Computed properties of SrPbZrTiO6 (I-4)

SrPbZrTiO6 was modelled from Sr2ZrTiO6 (Cm; itself made from BaTiO3 by substitution) by relaxing it anew from a structure of space group I4/m, then replacing 50% of the Sr by Pb in an ordered pattern.

The DFT code relaxed the cell in PBE, with the DFT code's soft PAW datasets, plane waves to 420 eV, Gaussian smearing of 0.02 eV. That geometry also served for the hybrid HSE06. A copy was also relaxed with the machine-learned potential MACE-MPA-0 and r2SCAN.

Computing times, on virtual CPUs of a shared Intel Xeon (Granite Rapids) server
Method | k-points | One run
PBE | 6×6×6 | 24 s on 1 CPU
r2SCAN | 6×6×6 | 57 s on 1 CPU
HSE06 | 4×4×4 | 2.4 min on 2 CPUs
MACE-MPA-0 | n/a | under 1 s on 1 CPU
One run is the wall time to compute the 10-atom cell from scratch, at fixed geometry with those k-points, plus any analysis of its bands, orbitals and charges, which differs between methods.

Spin-orbit coupling is left out of the properties listed below, though the crystal holds Pb.

Band gap (eV): PBE gives 2.51, HSE06 gives 3.78, r2SCAN gives 2.88
Formation energy (eV/atom): PBE gives −2.782, MACE-MPA-0 gives −2.924, r2SCAN gives −3.060
Volume per atom (Å³): PBE gives 13.30, MACE-MPA-0 gives 13.45, r2SCAN gives 13.02

In PBE the gap is indirect.

At 0 K, PBE finds it unstable, with imaginary vibration at the zone centre (down to 58i cm⁻¹).

The crystal is tetragonal, I-4 (No. 82), with a = 5.703 Å, c = 8.177 Å. Its sites are O 4e (0, 0, 0.243), 8g (0.202, 0.717, 0.002); Ti 2a (0, 0, 0); Pb 2d (1/2, 0, 1/4); Sr 2c (0, 1/2, 1/4); Zr 2b (0, 0, 1/2).